KHg2InSe4 (I222)

This crystal was modelled from CsHg2InSe4 (I222) by replacing Cs by K.

r2SCAN: meta-GGA DFT (our DFT code), gave the structure
HSE06: hybrid DFT (VASP), relaxed for itself
PBEsol: plane-wave DFT (our DFT code), relaxed for itself
PET-MAD-S 1.6+D3(BJ): machine-learned potential, relaxed for itself

Computing times, on virtual CPUs of a shared AMD EPYC server
Method | k-points | One run
r2SCAN (our DFT code) | 5×5×5 | 1.8 min on 1 CPU
PBEsol (our DFT code) | 5×5×5 | 68 s on 1 CPU
r2SCAN+rVV10 (our DFT code) | 5×5×5 | 82 s on 1 CPU
RS-DDH (VASP) | 3×3×3 | not given
HSE06 (VASP) | 3×3×3 | not given
PET-MAD-S 1.6+D3(BJ) | n/a | 1.2 s on 1 CPU
One run is the wall time to compute the 8-atom cell from scratch, at fixed geometry with those k-points, plus any analysis of its bands, orbitals and charges, which differs between methods. One run of RS-DDH (VASP) leaves out the run for its permittivity. Semilocal runs correct the energies, forces and stresses of HSE06 (VASP) for a coarse k-mesh, and a single run's time leaves them out.

Spin-orbit coupling is left out of the properties listed below, though the crystal holds Hg. The HSE06 k-mesh is coarse, which can put its gap about 0.05 eV off.

data_KHg2InSe4
_symmetry_space_group_name_H-M 'I222'
_symmetry_Int_Tables_number 23
_cell_length_a 6.962
_cell_length_b 8.226
_cell_length_c 8.791
_cell_angle_alpha 90
_cell_angle_beta 90
_cell_angle_gamma 90
loop_
_atom_site_label
_atom_site_fract_x
_atom_site_fract_y
_atom_site_fract_z
Se1 0.2172 0.1831 0.3288
In1 0 0 0.5
K1 0 0 0
Hg1 0 0.5 0.1807

K has 8 Se at 3.59 to 3.60 Å; In has 4 Se at 2.61 Å.

Property | r2SCAN | HSE06 | PBEsol | PET-MAD-S 1.6+D3(BJ)
Band gap (eV) | 1.68 | 2.25 | 1.25 | n/a
Formation energy (eV/atom) | −0.687 | −0.663 | −0.530 | −0.687
Volume per atom (Å³) | 31.47 | 32.47 | 30.08 | 30.23
Mean static permittivity | 9.3 | n/a | 11.0 | n/a
Bulk modulus (GPa) | n/a | n/a | 19 | 22
Harmonic-mean electron mass (m_e) | 0.275 | n/a | 0.257 | n/a

In r2SCAN the gap is indirect; the valence edge is mainly Se p.

At 0 K, r2SCAN finds no imaginary vibration at the zone centre.